Computed properties of Mn2PdAu (Fm-3m)

This crystal was modelled from Li2PdAg (Fm-3m) by replacing Ag by Au, then replacing Li by Mn.

LDA: plane-wave DFT (GPAW), gave the structure
PET-OMat-S: machine-learned potential, relaxed for itself
r2SCAN+rVV10: meta-GGA DFT (VASP), relaxed for itself
rVV10: plane-wave DFT (VASP), relaxed for itself

Computing times, on virtual CPUs of a shared server
Method | k-points | One run
LDA (GPAW) | 11×11×11 | 2.2 min on 2 CPUs
rVV10 (VASP) | 11×11×11 | not given
r2SCAN+rVV10 (VASP) | 11×11×11 | not given
PET-OMat-S | n/a | under 1 s on 1 CPU
One run is the wall time to compute the 4-atom cell from scratch, at fixed geometry with those k-points, plus any analysis of its bands, orbitals and charges, which differs between methods.

A machine-learned potential finds that this structure, once disturbed, distorts and gains at least 8 meV per atom. The density of states is a broadened average over interpolated bands, and can be 20% or more from the value at the Fermi level itself. LDA: This metal's shear constants change too much with the k-mesh or smearing to give. The formation energy's elemental references include antiferromagnetic fcc Mn. Bulk Mn2PdAu was computed with parallel spins. At its relaxed geometry under LDA, the lower of two antiparallel starts ends about 100 meV per magnetic atom lower, so the moment, gap and stability given are not the ground state's.

The crystal is cubic (Fm-3m). Its primitive cell in extended XYZ format, in Å:
4
Lattice="0 3.0785 3.0785 3.0785 0 3.0785 3.0785 3.0785 0" pbc="T T T"
Mn 4.618 4.618 4.618
Mn 1.539 1.539 1.539
Pd 0 0 0
Au 3.079 3.079 3.079

At 0 K, LDA in the program VASP finds almost no stiffness against one strain. In LDA it is unstable against its elements.

Property | LDA | PET-OMat-S | r2SCAN+rVV10 | rVV10
Formation energy (eV/atom) | 0.225 | −0.112 | n/a | −0.028
Spin moment per atom (μB) | 2.04 | n/a | 2.22 | 2.12
Volume per atom (Å³) | 14.59 | 15.95 | 15.62 | 16.19
Bulk modulus (GPa) | 164 | n/a | 140 | 123
Density of states at E_F (states/eV per atom) | 0.70 | n/a | 0.40 | 0.63
Highest phonon at Γ (cm⁻¹) | n/a | 182 | n/a | n/a

It has no band gap in LDA.